Relaxed structures: Y2Sc2AlN5

Films of Y2Sc2AlN5 were cut with (100) or (110) faces. Each has the bulk's composition, and bare surfaces. Indices refer to the conventional cell of the ordered crystal (C2/m). The in-plane lattice was held at the bulk's, and all atoms relaxed.

Y2Sc2AlN5 (C2/m), relaxed in r2SCAN:
{"group": "C2/m", "cell": {"a": 10.746, "b": 3.219, "c": 7.974, "beta": 118.27}, "sites": [["Al", "2a", 0, 0, 0], ["N", "2c", 0, 0, 0.5], ["N", "4i", 0.084, 0.5, 0.9051], ["N", "4i", 0.1966, 0, 0.3049], ["Sc", "4i", 0.1014, 0.5, 0.396], ["Y", "4i", 0.1985, 0, 0.7982]]}

Y2Sc2AlN5 (C2/m), relaxed in PBEsol:
{"group": "C2/m", "cell": {"a": 10.665, "b": 3.204, "c": 7.929, "beta": 118.26}, "sites": [["Al", "2a", 0, 0, 0], ["N", "2c", 0, 0, 0.5], ["N", "4i", 0.0842, 0.5, 0.9044], ["N", "4i", 0.1974, 0, 0.3061], ["Sc", "4i", 0.102, 0.5, 0.3979], ["Y", "4i", 0.1983, 0, 0.7986]]}

Y2Sc2AlN5 (C2/m), relaxed in r2SCAN+rVV10:
{"group": "C2/m", "cell": {"a": 10.724, "b": 3.214, "c": 7.958, "beta": 118.31}, "sites": [["Al", "2a", 0, 0, 0], ["N", "2c", 0, 0, 0.5], ["N", "4i", 0.084, 0.5, 0.905], ["N", "4i", 0.1965, 0, 0.3049], ["Sc", "4i", 0.1014, 0.5, 0.3963], ["Y", "4i", 0.1985, 0, 0.7984]]}

The (100) surface of Y2Sc2AlN5 (C2/m), 14.1 Å film, relaxed in r2SCAN:
30
Lattice="7.9743 0 0 0 3.2192 0 0 0 26.1193" pbc="T T F"
Y 0.317 1.61 6.649
N 3.907 1.61 6.785
Sc 4.972 0 7.312
N 1.34 0 7.611
Al 2.765 1.61 8.243
N 6.695 1.61 8.158
N 3.743 0 9.183
Sc 7.872 0 9.335
Y 5.183 1.61 10.193
N 1.042 1.61 10.287
Y 2.461 0 11.174
N 6.505 0 11.175
Sc 7.738 1.61 12.11
N 3.918 1.61 12.247
N 1.092 0 13.06
Al 5.079 0 13.06
N 6.24 1.61 13.872
Sc 2.42 1.61 14.01
N 3.653 0 14.944
Y 7.696 0 14.946
N 1.142 1.61 15.833
Y 4.975 1.61 15.927
Sc 2.286 0 16.784
N 6.415 0 16.937
Al 7.393 1.61 17.876
N 3.463 1.61 17.961
N 0.844 0 18.509
Sc 5.186 0 18.808
N 6.251 1.61 19.334
Y 1.867 1.61 19.47

The (100) surface of Y2Sc2AlN5 (C2/m), 14.1 Å film, relaxed in PBEsol:
30
Lattice="7.929 0 0 0 3.2039 0 0 0 26.1193" pbc="T T F"
Y 0.283 1.602 6.68
N 3.84 1.602 6.863
Sc 4.92 0 7.366
N 1.297 0 7.645
N 6.629 1.602 8.202
Al 2.687 1.602 8.332
N 3.715 0 9.234
Sc 7.808 0 9.356
Y 5.147 1.602 10.207
N 1.054 1.602 10.278
Y 2.454 0 11.194
N 6.476 0 11.183
Sc 7.7 1.602 12.11
N 3.887 1.602 12.259
N 1.086 0 13.06
Al 5.05 0 13.06
N 6.213 1.602 13.86
Sc 2.401 1.602 14.01
N 3.624 0 14.936
Y 7.646 0 14.926
N 1.117 1.602 15.841
Y 4.954 1.602 15.912
Sc 2.292 0 16.764
N 6.385 0 16.885
Al 7.413 1.602 17.787
N 3.471 1.602 17.918
N 0.874 0 18.474
Sc 5.18 0 18.753
N 6.26 1.602 19.256
Y 1.888 1.602 19.439

The (100) surface of Y2Sc2AlN5 (C2/m), 14.1 Å film, relaxed in r2SCAN+rVV10:
30
Lattice="7.9581 0 0 0 3.2137 0 0 0 26.1193" pbc="T T F"
Y 0.308 1.607 6.654
N 3.871 1.607 6.808
Sc 4.946 0 7.323
N 1.325 0 7.625
N 6.667 1.607 8.168
Al 2.733 1.607 8.275
N 3.729 0 9.198
Sc 7.848 0 9.339
Y 5.169 1.607 10.195
N 1.045 1.607 10.281
Y 2.458 0 11.18
N 6.492 0 11.18
Sc 7.721 1.607 12.11
N 3.908 1.607 12.252
N 1.09 0 13.06
Al 5.069 0 13.06
N 6.229 1.607 13.867
Sc 2.416 1.607 14.009
N 3.645 0 14.94
Y 7.68 0 14.939
N 1.134 1.607 15.838
Y 4.969 1.607 15.925
Sc 2.289 0 16.78
N 6.409 0 16.921
Al 7.405 1.607 17.845
N 3.47 1.607 17.951
N 0.855 0 18.494
Sc 5.191 0 18.797
N 6.266 1.607 19.312
Y 1.871 1.607 19.466

The (110) surface of Y2Sc2AlN5 (C2/m), 12.1 Å film, relaxed in r2SCAN:
40
Lattice="5.609 -0.0016 0 -1.9887 7.1067 0 0 0 24.6191" pbc="T T F"
Sc 2.804 4.203 6.795
N 0.288 0.388 6.895
Y -0.203 5.93 7.011
N 3.595 2.451 7.315
N 1.021 4.04 7.687
Al 4.408 0.81 7.915
Y 1.557 1.832 8.089
N 3.671 5.144 8.374
N 0.897 6.949 8.645
Sc 4.521 3.396 9.051
Sc 1.802 4.993 9.523
N -0.348 1.402 9.658
Y -1.059 6.483 10.086
N 2.811 2.89 10.292
N -0.026 4.495 10.772
Al 3.68 1.232 10.932
Y 0.902 2.476 11.407
N 2.739 5.869 11.36
N 2.109 0.45 11.955
Sc 3.643 3.984 12.072
Sc 0.942 5.479 12.547
N 4.465 1.906 12.664
Y -1.925 6.989 13.212
N 1.847 3.594 13.259
Al 2.894 1.125 13.687
N -0.998 4.97 13.847
N 1.775 6.573 14.327
Y 0.035 2.982 14.533
N 1.313 0.956 14.962
Sc 2.783 4.47 15.096
Sc 0.064 6.067 15.568
N 3.689 2.514 15.974
N 0.914 4.319 16.245
Y 5.017 0.525 16.53
Al 2.166 1.546 16.704
N 3.564 5.424 16.932
N 0.99 7.013 17.304
Y -0.82 3.535 17.608
N 0.677 1.97 17.724
Sc 1.781 5.26 17.824

The (110) surface of Y2Sc2AlN5 (C2/m), 12.1 Å film, relaxed in PBEsol:
40
Lattice="5.5677 -0.0002 0 -1.9723 7.0671 0 0 0 24.6191" pbc="T T F"
Sc 2.795 4.2 6.819
N 0.324 0.396 6.915
Y -0.165 5.91 7.053
N 3.588 2.458 7.337
N 1.026 4.028 7.727
Al 4.404 0.808 7.944
Y 1.573 1.835 8.133
N 3.653 5.14 8.391
N 0.902 6.929 8.704
Sc 4.512 3.394 9.062
Sc 1.805 4.952 9.555
N -0.316 1.408 9.667
Y -1.036 6.454 10.106
N 2.792 2.89 10.289
N -0.027 4.471 10.787
Al 3.66 1.186 10.917
Y 0.899 2.457 11.414
N 2.714 5.853 11.363
N 2.082 0.442 11.962
Sc 3.628 3.962 12.059
Sc 0.926 5.45 12.56
N 4.444 1.903 12.657
Y -1.913 6.955 13.206
N 1.84 3.559 13.256
Al 2.866 1.159 13.702
N -0.987 4.942 13.832
N 1.762 6.523 14.33
Y 0.022 2.958 14.513
N 1.274 0.937 14.952
Sc 2.749 4.461 15.064
Sc 0.042 6.018 15.557
N 3.651 2.484 15.916
N 0.901 4.272 16.228
Y 4.953 0.51 16.486
Al 2.122 1.537 16.675
N 3.528 5.384 16.892
N 0.966 6.954 17.282
Y -0.849 3.503 17.567
N 0.634 1.95 17.704
Sc 1.759 5.212 17.8

The (110) surface of Y2Sc2AlN5 (C2/m), 12.1 Å film, relaxed in r2SCAN+rVV10:
40
Lattice="5.5976 -0.0001 0 -1.9828 7.0898 0 0 0 24.6191" pbc="T T F"
Sc 2.803 4.202 6.802
N 0.294 0.389 6.9
Y -0.189 5.922 7.02
N 3.595 2.45 7.321
N 1.02 4.034 7.701
Al 4.406 0.81 7.924
Y 1.562 1.833 8.103
N 3.667 5.141 8.381
N 0.902 6.94 8.666
Sc 4.522 3.395 9.053
Sc 1.805 4.98 9.534
N -0.339 1.401 9.66
Y -1.05 6.472 10.091
N 2.806 2.885 10.289
N -0.026 4.484 10.778
Al 3.675 1.216 10.927
Y 0.902 2.468 11.41
N 2.731 5.864 11.36
N 2.103 0.448 11.959
Sc 3.641 3.974 12.067
Sc 0.937 5.468 12.552
N 4.458 1.905 12.66
Y -1.921 6.975 13.209
N 1.848 3.579 13.259
Al 2.886 1.137 13.692
N -0.993 4.959 13.841
N 1.773 6.558 14.33
Y 0.031 2.971 14.528
N 1.303 0.952 14.959
Sc 2.773 4.463 15.085
Sc 0.056 6.048 15.566
N 3.676 2.503 15.953
N 0.911 4.302 16.238
Y 5 0.519 16.516
Al 2.155 1.543 16.695
N 3.559 5.408 16.919
N 0.983 6.992 17.298
Y -0.83 3.521 17.599
N 0.669 1.964 17.719
Sc 1.776 5.241 17.817
